Trigonal TiRuAl3 from first principles

This crystal was derived from TiCuAl3 (P3m1; itself made from Cu2Al3 by substitution) by replacing Cu by Ag, then replacing Ag by Ru.

The geometry is from r2SCAN (VASP, 450 eV cutoff) under symmetry constraints. Values from PBEsol (GPAW) and the machine-learned potential SevenNet-l3i5 follow a separate relaxation.

Computing times, on virtual CPUs of a shared Intel Xeon server
Method | k-points | One run
r2SCAN (VASP) | 11×11×7 | not given
PBEsol (GPAW) | 11×11×7 | 99 s on 2 CPUs
MS-PBEl (VASP) | 11×11×7 | not given
r2SCAN+rVV10 (VASP) | 11×11×7 | not given
HSE06 (VASP) | 10×10×6 | not given
SevenNet-l3i5 | n/a | under 1 s on 1 CPU
PBEsol+DMFT (w2dynamics) | 12×12×8 | not given
One run is the wall time to compute the 5-atom cell from scratch, at fixed geometry with those k-points, plus any analysis of its bands, orbitals and charges, which differs between methods. HSE06 (VASP) takes its exact exchange from every second k-point along each axis. DMFT's k-points and times are for primitive cells, which can have fewer atoms, and one run covers its bands and all the iterations of its loop.

Optical values are for the mean permittivity over polarisations, from direct transitions, broadened by 0.1 eV or more, and lack excitons, local fields and phonons. They have a k-mesh of their own (20×20×12), which can leave them a few per cent off. Free electrons have Gaussian fillings of 0.2 eV here, and an assumed damping of 0.1 eV. In tests on known metals, the reflectance of orange or red light was typically 5 points off, but up to 30 in coloured ones such as copper and gold. In tests on known crystals, the index and extinction at 193 nm were typically 0.1 off, and at times 0.6.

The crystal is trigonal (P3m1). Its primitive cell in POSCAR format:
TiRuAl3
1.0
2.1407 3.7078 0
2.1407 -3.7078 0
0 0 -5.3061
Al Ti Ru
3 1 1
Direct
0 0 0.1039
0.3333 0.6667 0.5837
0.6667 0.3333 0.3603
0.6667 0.3333 0.8694
0.3333 0.6667 0.0828

Property | Method and value
Formation energy (eV/atom) | r2SCAN gives −0.436, PBEsol gives −0.356, SevenNet-l3i5 gives −0.455
Volume per atom (Å³) | r2SCAN gives 16.85, PBEsol gives 16.71, SevenNet-l3i5 gives 16.70
Reflectance at 589 nm (%) | r2SCAN gives 46.9, PBEsol gives 50.3
Refractive index at 589 nm | r2SCAN gives 3.24, PBEsol gives 3.09
Extinction coefficient at 193 nm | r2SCAN gives 2.45, PBEsol gives 2.45
Bulk modulus (GPa) | SevenNet-l3i5 gives 126

It has no band gap in r2SCAN, and the states at the Fermi level are mainly Ti d and Ru d. It has none in HSE06 either. RPA@r2SCAN in the program VASP has no result, as it didn't converge within the allowed steps. Dynamical mean-field theory (PBEsol+DMFT in w2dynamics; U = 4.7 eV and J = 0.62 eV on Ru d; U = 3.7 eV and J = 0.57 eV on Ti d) describes the paramagnet at 600 K. Such results depend on U and J. The paramagnet is a Fermi liquid. It has a mass enhancement of 1.1 and no large unscreened d moment.

At 0 K, SevenNet-l3i5 finds it unstable, with imaginary vibration in a supercell of 40 atoms (down to 105i cm⁻¹).